Relaxed structures: Fe6GaSn

Hydrostatic pressure was applied to Fe6GaSn. The atoms and the lattice relaxed at each pressure.

Fe6GaSn (P-6m2), spin-polarized, relaxed in PBE (GPAW):
{"group": "P-6m2", "cell": {"a": 5.315, "c": 4.272}, "sites": [["Fe", "3j", 0.5131, 0.0263, 0], ["Fe", "3k", 0.3487, 0.1744, 0.5], ["Ga", "1a", 0, 0, 0], ["Sn", "1d", "1/3", "2/3", 0.5]]}

Fe6GaSn (P-6m2), at 2.5 GPa, spin-polarized, relaxed in PBE (GPAW):
{"group": "P-6m2", "cell": {"a": 5.286, "c": 4.251}, "sites": [["Fe", "3j", 0.5127, 0.0255, 0], ["Fe", "3k", 0.3477, 0.1739, 0.5], ["Ga", "1a", 0, 0, 0], ["Sn", "1d", "1/3", "2/3", 0.5]]}

Fe6GaSn (P-6m2), at 5 GPa, spin-polarized, relaxed in PBE (GPAW):
{"group": "P-6m2", "cell": {"a": 5.26, "c": 4.232}, "sites": [["Fe", "3j", 0.5124, 0.0248, 0], ["Fe", "3k", 0.3468, 0.1734, 0.5], ["Ga", "1a", 0, 0, 0], ["Sn", "1d", "1/3", "2/3", 0.5]]}

Fe6GaSn (P-6m2), at 7.5 GPa, spin-polarized, relaxed in PBE (GPAW):
{"group": "P-6m2", "cell": {"a": 5.235, "c": 4.215}, "sites": [["Fe", "3j", 0.5121, 0.0241, 0], ["Fe", "3k", 0.346, 0.173, 0.5], ["Ga", "1a", 0, 0, 0], ["Sn", "1d", "1/3", "2/3", 0.5]]}
